Relaxed structures: WMoSe4

One point defect at a time was put into WMoSe4: Se vacancy (next to 3 W); Mo vacancy; Se interstitial. The perfect cell has 24 atoms. Its lattice was held, and the atoms relaxed.

A neutral Se interstitial in WMoSe4 (P-6m2), 24-atom cell, relaxed in PBE+D3(BJ) (VASP):
{"group": "P3m1", "cell": {"a": 6.559, "c": 12.758}, "sites": [["Mo", "1c", "2/3", "1/3", 0.5238], ["Mo", "3d", 0.1655, 0.3311, 0.5181], ["Se", "1a", 0, 0, 0.3841], ["Se", "1a", 0, 0, 0.6479], ["Se", "1b", "1/3", "2/3", 0.2527], ["Se", "1c", "2/3", "1/3", 0.1172], ["Se", "1c", "2/3", "1/3", 0.8513], ["Se", "3d", 0.0028, 0.5014, 0.6483], ["Se", "3d", 0.1617, 0.3233, 0.1098], ["Se", "3d", 0.1691, 0.3382, 0.85], ["Se", "3d", 0.503, 0.0061, 0.3912], ["W", "1a", 0, 0, 0.9745], ["W", "3d", 0.5012, 0.0023, 0.9823]]}
